Relaxed structures: Ba2Sc2AsP

In Ba2Sc2AsP, every Sc atom was replaced by Y, Zr or La. Each began in the structure of Ba2Sc2AsP, and the atoms and the lattice relaxed within its symmetry.

Ba2Sc2AsP (Imma), relaxed in r2SCAN+rVV10:
{"group": "Imma", "cell": {"a": 6.066, "b": 6.069, "c": 21.157}, "sites": [["As", "4e", 0, 0.25, 0.0821], ["Ba", "4e", 0, 0.25, 0.3477], ["Ba", "4e", 0, 0.25, 0.8487], ["P", "4e", 0, 0.25, 0.5763], ["Sc", "8f", 0.2485, 0, 0.5]]}

Ba2Sc2AsP (Imma), relaxed in HSE03:
{"group": "Imma", "cell": {"a": 6.089, "b": 6.091, "c": 21.279}, "sites": [["As", "4e", 0, 0.25, 0.082], ["Ba", "4e", 0, 0.25, 0.3486], ["Ba", "4e", 0, 0.25, 0.8497], ["P", "4e", 0, 0.25, 0.5755], ["Sc", "8f", 0.2488, 0, 0.5]]}

Ba2Y2AsP (Imma), relaxed in PBEsol:
{"group": "Imma", "cell": {"a": 6.311, "b": 6.313, "c": 20.507}, "sites": [["As", "4e", 0, 0.25, 0.0931], ["Ba", "4e", 0, 0.25, 0.3428], ["Ba", "4e", 0, 0.25, 0.844], ["P", "4e", 0, 0.25, 0.5862], ["Y", "8f", 0.2491, 0, 0.5]]}

Ba2Y2AsP (Imma), relaxed in r2SCAN+rVV10:
{"group": "Imma", "cell": {"a": 6.357, "b": 6.362, "c": 21.261}, "sites": [["As", "4e", 0, 0.25, 0.1598], ["Ba", "4e", 0, 0.25, 0.4034], ["Ba", "4e", 0, 0.25, 0.9045], ["P", "4e", 0, 0.25, 0.666], ["Y", "8g", 0.25, 0.001, 0.75]]}

Ba2Y2AsP (Imma), relaxed in HSE03:
{"group": "Imma", "cell": {"a": 6.395, "b": 6.397, "c": 21.451}, "sites": [["As", "4e", 0, 0.25, 0.5891], ["Ba", "4e", 0, 0.25, 0.3478], ["Ba", "4e", 0, 0.25, 0.8466], ["P", "4e", 0, 0.25, 0.082], ["Y", "8f", 0.2494, 0, 0]]}

Ba2Y2AsP (Imma), relaxed in HSE06:
{"group": "Imma", "cell": {"a": 6.386, "b": 6.386, "c": 21.543}, "sites": [["As", "4e", 0, 0.25, 0.089], ["Ba", "4e", 0, 0.25, 0.3475], ["Ba", "4e", 0, 0.25, 0.8486], ["P", "4e", 0, 0.25, 0.5822], ["Y", "8f", 0.2491, 0, 0.5]]}

Ba2Zr2AsP (Imma), relaxed in PBEsol:
{"group": "Imma", "cell": {"a": 5.942, "b": 5.942, "c": 20.898}, "sites": [["As", "4e", 0, 0.25, 0.3374], ["Ba", "4e", 0, 0.25, 0.0971], ["Ba", "4e", 0, 0.25, 0.5967], ["P", "4e", 0, 0.25, 0.8322], ["Zr", "8g", 0.25, 0.0021, 0.75]]}

Ba2Zr2AsP (Imma), relaxed in r2SCAN+rVV10:
{"group": "Imma", "cell": {"a": 6.0, "b": 6.001, "c": 21.383}, "sites": [["As", "4e", 0, 0.25, 0.3353], ["Ba", "4e", 0, 0.25, 0.0984], ["Ba", "4e", 0, 0.25, 0.5981], ["P", "4e", 0, 0.25, 0.8302], ["Zr", "8g", 0.25, 0.0021, 0.75]]}

Ba2Zr2AsP (Imma), relaxed in HSE03:
{"group": "Imma", "cell": {"a": 6.018, "b": 6.019, "c": 21.548}, "sites": [["As", "4e", 0, 0.25, 0.1661], ["Ba", "4e", 0, 0.25, 0.4], ["Ba", "4e", 0, 0.25, 0.9003], ["P", "4e", 0, 0.25, 0.6715], ["Zr", "8g", 0.25, 0.0022, 0.75]]}

Ba2Zr2AsP (Imma), relaxed in HSE06:
{"group": "Imma", "cell": {"a": 6.014, "b": 6.019, "c": 21.583}, "sites": [["As", "4e", 0, 0.25, 0.1663], ["Ba", "4e", 0, 0.25, 0.3996], ["Ba", "4e", 0, 0.25, 0.8999], ["P", "4e", 0, 0.25, 0.6718], ["Zr", "8g", 0.25, 0.0023, 0.75]]}

Ba2La2AsP (Imma), relaxed in PBEsol:
{"group": "Imma", "cell": {"a": 6.473, "b": 6.474, "c": 17.565}, "sites": [["As", "4e", 0, 0.25, 0.6252], ["Ba", "4e", 0, 0.25, 0.4319], ["Ba", "4e", 0, 0.25, 0.9335], ["La", "8g", 0.25, 0.0064, 0.25], ["P", "4e", 0, 0.25, 0.1269]]}

Ba2La2AsP (Imma), relaxed in r2SCAN+rVV10:
{"group": "Imma", "cell": {"a": 6.552, "b": 6.552, "c": 17.882}, "sites": [["As", "4e", 0, 0.25, 0.1233], ["Ba", "4e", 0, 0.25, 0.4312], ["Ba", "4e", 0, 0.25, 0.9303], ["La", "8g", 0.25, 0.0072, 0.75], ["P", "4e", 0, 0.25, 0.6248]]}

Ba2La2AsP (Imma), relaxed in HSE03:
{"group": "Imma", "cell": {"a": 6.598, "b": 6.615, "c": 18.021}, "sites": [["As", "4e", 0, 0.25, 0.6256], ["Ba", "4e", 0, 0.25, 0.3212], ["Ba", "4e", 0, 0.25, 0.8214], ["La", "8f", 0.2415, 0, 0], ["P", "4e", 0, 0.25, 0.1239]]}

Ba2La2AsP (Imma), relaxed in HSE06:
{"group": "Imma", "cell": {"a": 6.586, "b": 6.626, "c": 18.078}, "sites": [["As", "4e", 0, 0.25, 0.3745], ["Ba", "4e", 0, 0.25, 0.1781], ["Ba", "4e", 0, 0.25, 0.6775], ["La", "8f", 0.2392, 0, 0], ["P", "4e", 0, 0.25, 0.8759]]}

Ba2Y2AsP (Imma), held on the lattice of Ba2Sc2AsP, relaxed in r2SCAN:
{"group": "Imma", "cell": {"a": 6.091, "b": 6.097, "c": 21.388}, "sites": [["As", "4e", 0, 0.25, 0.4076], ["Ba", "4e", 0, 0.25, 0.1555], ["Ba", "4e", 0, 0.25, 0.6547], ["P", "4e", 0, 0.25, 0.9122], ["Y", "8f", 0.2482, 0, 0]]}

Ba2Y2AsP (Imma), held on the lattice of Ba2Sc2AsP, relaxed in PBEsol:
{"group": "Imma", "cell": {"a": 6.028, "b": 6.031, "c": 20.56}, "sites": [["As", "4e", 0, 0.25, 0.0963], ["Ba", "4e", 0, 0.25, 0.3409], ["Ba", "4e", 0, 0.25, 0.8418], ["P", "4e", 0, 0.25, 0.5917], ["Y", "8f", 0.248, 0, 0.5]]}

Ba2Y2AsP (Imma), held on the lattice of Ba2Sc2AsP, relaxed in r2SCAN+rVV10:
{"group": "Imma", "cell": {"a": 6.069, "b": 6.069, "c": 21.158}, "sites": [["As", "4e", 0, 0.25, 0.1566], ["Ba", "4e", 0, 0.25, 0.4061], ["Ba", "4e", 0, 0.25, 0.9068], ["P", "4e", 0, 0.25, 0.661], ["Y", "8g", 0.25, 0.0019, 0.75]]}

Ba2Y2AsP (Imma), held on the lattice of Ba2Sc2AsP, relaxed in HSE03:
{"group": "Imma", "cell": {"a": 6.086, "b": 6.091, "c": 21.282}, "sites": [["As", "4e", 0, 0.25, 0.0925], ["Ba", "4e", 0, 0.25, 0.3444], ["Ba", "4e", 0, 0.25, 0.8452], ["P", "4e", 0, 0.25, 0.5877], ["Y", "8f", 0.2481, 0, 0.5]]}

Ba2Y2AsP (Imma), held on the lattice of Ba2Sc2AsP, relaxed in HSE06:
{"group": "Imma", "cell": {"a": 6.079, "b": 6.082, "c": 21.325}, "sites": [["As", "4e", 0, 0.25, 0.0922], ["Ba", "4e", 0, 0.25, 0.3449], ["Ba", "4e", 0, 0.25, 0.8457], ["P", "4e", 0, 0.25, 0.5877], ["Y", "8f", 0.2479, 0, 0.5]]}
